Computed properties of InGaY4Sb6 (Cm)

This crystal was derived from InGaAl4N6 (Cm; itself made from AlN by substitution) by replacing Al by Y, then replacing N by Sb.

The geometry is from r2SCAN (our DFT code, 500 eV cutoff) under symmetry constraints. Single-point runs followed with the hybrid HSE06 (our DFT code). Values from PBEsol (our DFT code) and the machine-learned potential MACE-MPA-0 follow a separate relaxation.

Computing times, on virtual CPUs of a shared AMD EPYC server
Method | k-points | One run
r2SCAN (our DFT code) | 7×7×3 | 2.2 min on 2 CPUs
r2SCAN (VASP) | 7×7×3 | not given
PBEsol (our DFT code) | 7×7×3 | 2.5 min on 1 CPU
MS0 (VASP) | 7×7×3 | not given
r2SCAN+SOC (our DFT code) | 7×7×3 | 3.4 min on 6 CPUs
HISS (our DFT code) | 4×4×2 | 94 s on 4 CPUs
HSE06 (our DFT code) | 7×7×3 | 1.7 min on 12 CPUs
MACE-MPA-0 | n/a | under 1 s on 1 CPU
One run is the wall time to compute the 12-atom cell from scratch, at fixed geometry with those k-points, plus any analysis of its bands, orbitals and charges, which differs between methods.

HSE06 tends to make a metal's bands too wide and its moments too large, so a GGA is often nearer to measurement. The density of states is a broadened average over interpolated bands, and can be 20% or more from the value at the Fermi level itself.

data_InGaY4Sb6
_symmetry_space_group_name_H-M 'Cm'
_symmetry_Int_Tables_number 8
_cell_length_a 15.545
_cell_length_b 4.882
_cell_length_c 11.084
_cell_angle_alpha 90
_cell_angle_beta 90.25
_cell_angle_gamma 90
loop_
_atom_site_label
_atom_site_fract_x
_atom_site_fract_y
_atom_site_fract_z
Sb1 0.8756 0 0.7947
Sb2 0.2583 0 0.0478
Sb3 0.5387 0 0.1717
Sb4 0.9175 0 0.4109
Sb5 0.1834 0 0.4469
Sb6 0.6056 0 0.7505
Y1 0.4434 0 0.915
Y2 0.3507 0 0.2951
Y3 0.0314 0 0.6278
Y4 0.7597 0 0.5747
Ga1 0.1207 0 0.2204
In1 0.6751 0 0.9847

Property | Method and value
Formation energy (eV/atom) | r2SCAN gives −0.695, PBEsol gives −0.503, MACE-MPA-0 gives −0.534
Volume per atom (Å³) | r2SCAN gives 35.05, PBEsol gives 33.56, MACE-MPA-0 gives 35.57
Bulk modulus (GPa) | MACE-MPA-0 gives 40
Density of states within 0.4 eV of E_F (states/eV per atom) | r2SCAN gives 0.17, HSE06 gives 0.13, PBEsol gives 0.22

It has no band gap in r2SCAN, and the states at the Fermi level are mainly Sb p and Y d. It has none in HSE06 either.

At 0 K, PBEsol finds almost no stiffness against one strain.